Relaxed structures: HfZr2TiO8

Biaxial strain was applied to HfZr2TiO8 in the (001) plane. Positive strain is tensile. Indices refer to the conventional cell of the ordered crystal (Pm). The atoms and the rest of the lattice relaxed, so that the only stress is the imposed one.

HfZr2TiO8 (Pm), relaxed in PBEsol (VASP):
{"group": "Pm", "cell": {"a": 6.35, "b": 3.943, "c": 9.461, "beta": 90.0}, "sites": [["Hf", "1a", 0.4985, 0, 0.8637], ["O", "1a", 0.001, 0, 0.4047], ["O", "1a", 0.2482, 0, 0.7487], ["O", "1a", 0.5008, 0, 0.0875], ["O", "1a", 0.745, 0, 0.7449], ["O", "1b", 0.0002, 0.5, 0.5681], ["O", "1b", 0.2422, 0.5, 0.2608], ["O", "1b", 0.5, 0.5, 0.9229], ["O", "1b", 0.7623, 0.5, 0.2593], ["Ti", "1b", 0.0016, 0.5, 0.3622], ["Zr", "1a", 0.9985, 0, 0.6286], ["Zr", "1b", 0.5016, 0.5, 0.1487]]}

HfZr2TiO8 (Pm), -3% biaxial strain in the (001) plane, relaxed in PBEsol (VASP):
{"group": "Pm", "cell": {"a": 6.16, "b": 3.824, "c": 9.816, "beta": 91.0}, "sites": [["Hf", "1a", 0.515, 0, 0.8654], ["O", "1a", 0.2487, 0, 0.7639], ["O", "1a", 0.4404, 0, 0.0782], ["O", "1a", 0.7429, 0, 0.7298], ["O", "1a", 0.9671, 0, 0.4106], ["O", "1b", 0.0515, 0.5, 0.5641], ["O", "1b", 0.2322, 0.5, 0.2663], ["O", "1b", 0.5645, 0.5, 0.93], ["O", "1b", 0.7498, 0.5, 0.254], ["Ti", "1b", 0.9929, 0.5, 0.3642], ["Zr", "1a", 0.0084, 0, 0.6284], ["Zr", "1b", 0.4867, 0.5, 0.145]]}

HfZr2TiO8 (Pm), -1.5% biaxial strain in the (001) plane, relaxed in PBEsol (VASP):
{"group": "Pm", "cell": {"a": 6.255, "b": 3.884, "c": 9.688, "beta": 90.01}, "sites": [["Hf", "1a", 0.4987, 0, 0.864], ["O", "1a", 0.0001, 0, 0.407], ["O", "1a", 0.2478, 0, 0.7492], ["O", "1a", 0.4993, 0, 0.0845], ["O", "1a", 0.7451, 0, 0.7448], ["O", "1b", 0.0017, 0.5, 0.5658], ["O", "1b", 0.2424, 0.5, 0.2611], ["O", "1b", 0.5016, 0.5, 0.9251], ["O", "1b", 0.7618, 0.5, 0.2593], ["Ti", "1b", 0.0014, 0.5, 0.3628], ["Zr", "1a", 0.9987, 0, 0.6285], ["Zr", "1b", 0.5014, 0.5, 0.148]]}

HfZr2TiO8 (Pm), +1.5% biaxial strain in the (001) plane, relaxed in PBEsol (VASP):
{"group": "Pm", "cell": {"a": 6.445, "b": 4.002, "c": 9.235, "beta": 90.01}, "sites": [["Hf", "1a", 0.4988, 0, 0.1366], ["O", "1a", 0.001, 0, 0.5977], ["O", "1a", 0.2498, 0, 0.2524], ["O", "1a", 0.5011, 0, 0.9094], ["O", "1a", 0.7459, 0, 0.2545], ["O", "1b", 0.2414, 0.5, 0.7396], ["O", "1b", 0.4993, 0.5, 0.0794], ["O", "1b", 0.7621, 0.5, 0.7407], ["O", "1b", 0.9995, 0.5, 0.4295], ["Ti", "1b", 0.0011, 0.5, 0.6387], ["Zr", "1a", 0.9989, 0, 0.3711], ["Zr", "1b", 0.5012, 0.5, 0.8504]]}

HfZr2TiO8 (Pm), +3% biaxial strain in the (001) plane, relaxed in PBEsol (VASP):
{"group": "Pm", "cell": {"a": 6.54, "b": 4.061, "c": 9.013, "beta": 90.01}, "sites": [["Hf", "1a", 0.4991, 0, 0.1371], ["O", "1a", 0.0008, 0, 0.6001], ["O", "1a", 0.2505, 0, 0.2528], ["O", "1a", 0.5009, 0, 0.9062], ["O", "1a", 0.746, 0, 0.2546], ["O", "1b", 0.2408, 0.5, 0.7398], ["O", "1b", 0.4994, 0.5, 0.0816], ["O", "1b", 0.7621, 0.5, 0.7409], ["O", "1b", 0.9996, 0.5, 0.4271], ["Ti", "1b", 0.0009, 0.5, 0.6397], ["Zr", "1a", 0.9991, 0, 0.3706], ["Zr", "1b", 0.501, 0.5, 0.8494]]}

HfZr2TiO8 (Pm), +3% biaxial strain in the (001) plane, other dimensions held, relaxed in PBEsol (VASP):
{"group": "Pm", "cell": {"a": 6.54, "b": 4.061, "c": 9.461, "beta": 90.0}, "sites": [["Hf", "1a", 0.5001, 0, 0.8628], ["O", "1a", 0.2524, 0, 0.7469], ["O", "1a", 0.4999, 0, 0.0878], ["O", "1a", 0.7479, 0, 0.747], ["O", "1a", 0.9999, 0, 0.4069], ["O", "1b", 0.0001, 0.5, 0.5682], ["O", "1b", 0.239, 0.5, 0.2592], ["O", "1b", 0.5001, 0.5, 0.9228], ["O", "1b", 0.7607, 0.5, 0.2592], ["Ti", "1b", 0.9999, 0.5, 0.3609], ["Zr", "1a", 0.0001, 0, 0.6296], ["Zr", "1b", 0.4999, 0.5, 0.1487]]}
